Computed properties of MoWAs2P2 (Cm)

MoWAs2P2 was derived from TaWAs2P2 (Cm; itself made from TaAs2 by substitution) by replacing Ta by Mo.

Structure relaxed by PBEsol in the program GPAW. Relaxed separately: the machine-learned potential SevenNet-l3i5.

Computing times, on virtual CPUs of a shared server
Method | k-points | One run
PBEsol (GPAW) | 11×11×5 | 2.2 min on 4 CPUs
r2SCAN (VASP) | 11×11×5 | not given
SevenNet-l3i5 | n/a | under 1 s on 1 CPU
One run is the wall time to compute the 6-atom cell from scratch, at fixed geometry with those k-points, plus any analysis of its bands, orbitals and charges, which differs between methods.

The density of states is a broadened average over interpolated bands, and can be 20% or more from the value at the Fermi level itself. The formation energy's elemental references include orthorhombic P.

The crystal is monoclinic (Cm). Its primitive cell in extended XYZ format, in Å:
6
Lattice="4.3816 -1.6077 -0.0314 4.3816 1.6077 -0.0314 -3.6692 0 6.6329" pbc="T T T"
P 5.703 0 3.07
P 3.188 0 0.665
As -0.767 0 3.488
As 2.017 0 5.894
Mo 4.503 0 5.239
W 0.639 0 1.354

Property | PBEsol | SevenNet-l3i5
Formation energy (eV/atom) | −0.367 | −0.339
Volume per atom (Å³) | 15.51 | 16.01
Bulk modulus (GPa) | n/a | 153
Density of states at E_F (states/eV per atom) | 0.30 | n/a

It has no band gap in PBEsol, and the states at the Fermi level are mainly Mo d and W d.

At 0 K, SevenNet-l3i5 finds no imaginary vibration in a supercell of 48 atoms.